Relaxed structures: NaSr3BiO6

A uniaxial stress strained NaSr3BiO6 along [1-100]. Positive strain is tensile. Indices refer to the conventional cell of the ordered crystal (R-3c). The atoms and the rest of the lattice relaxed, so that the only stress is the imposed one.

NaSr3BiO6 (R-3c), relaxed in PBE (VASP):
{"group": "R-3c", "cell": {"a": 10.083, "c": 11.888}, "sites": [["Bi", "6b", 0, 0, 0], ["Na", "6a", 0, 0, 0.25], ["O", "36f", 0.0325, 0.1886, 0.3972], ["Sr", "18e", 0, 0.3476, 0.25]]}

NaSr3BiO6 (R-3c), -1.2% uniaxial strain along [1-100], relaxed in PBE (VASP):
{"group": "C2/c", "cell": {"a": 9.802, "b": 10.134, "c": 6.991, "beta": 91.29}, "sites": [["Bi", "4d", 0.25, 0.25, 0.5], ["Na", "4e", 0, 0.2505, 0.25], ["O", "8f", 0.0687, 0.3608, 0.5524], ["O", "8f", 0.1315, 0.0787, 0.4263], ["O", "8f", 0.2443, 0.3126, 0.2076], ["Sr", "4e", 0, 0.0971, 0.75], ["Sr", "8f", 0.1746, 0.4241, 0.9013]]}

NaSr3BiO6 (R-3c), +1.2% uniaxial strain along [1-100], relaxed in PBE (VASP):
{"group": "C2/c", "cell": {"a": 9.87, "b": 10.036, "c": 7.093, "beta": 92.81}, "sites": [["Bi", "4d", 0.25, 0.25, 0.5], ["Na", "4e", 0, 0.2495, 0.25], ["O", "8f", 0.0697, 0.3604, 0.5543], ["O", "8f", 0.1305, 0.0765, 0.4331], ["O", "8f", 0.239, 0.311, 0.2094], ["Sr", "4e", 0, 0.0979, 0.75], ["Sr", "8f", 0.1729, 0.4234, 0.9036]]}

NaSr3BiO6 (R-3c), +2.4% uniaxial strain along [1-100], relaxed in PBE (VASP):
{"group": "C2/c", "cell": {"a": 9.911, "b": 9.993, "c": 7.142, "beta": 93.56}, "sites": [["Bi", "4d", 0.25, 0.25, 0.5], ["Na", "4e", 0, 0.2489, 0.25], ["O", "8f", 0.0704, 0.3603, 0.5551], ["O", "8f", 0.1302, 0.0755, 0.4364], ["O", "8f", 0.2366, 0.31, 0.2102], ["Sr", "4e", 0, 0.098, 0.75], ["Sr", "8f", 0.1718, 0.4229, 0.905]]}

NaSr3BiO6 (R-3c), +2.4% uniaxial strain along [1-100], other dimensions held, relaxed in PBE (VASP):
{"group": "C2/c", "cell": {"a": 9.917, "b": 10.083, "c": 7.158, "beta": 93.34}, "sites": [["Bi", "4d", 0.25, 0.25, 0.5], ["Na", "4e", 0, 0.2494, 0.25], ["O", "8f", 0.0709, 0.361, 0.5537], ["O", "8f", 0.13, 0.0767, 0.4362], ["O", "8f", 0.2382, 0.3093, 0.2101], ["Sr", "4e", 0, 0.0962, 0.75], ["Sr", "8f", 0.1717, 0.4224, 0.9061]]}
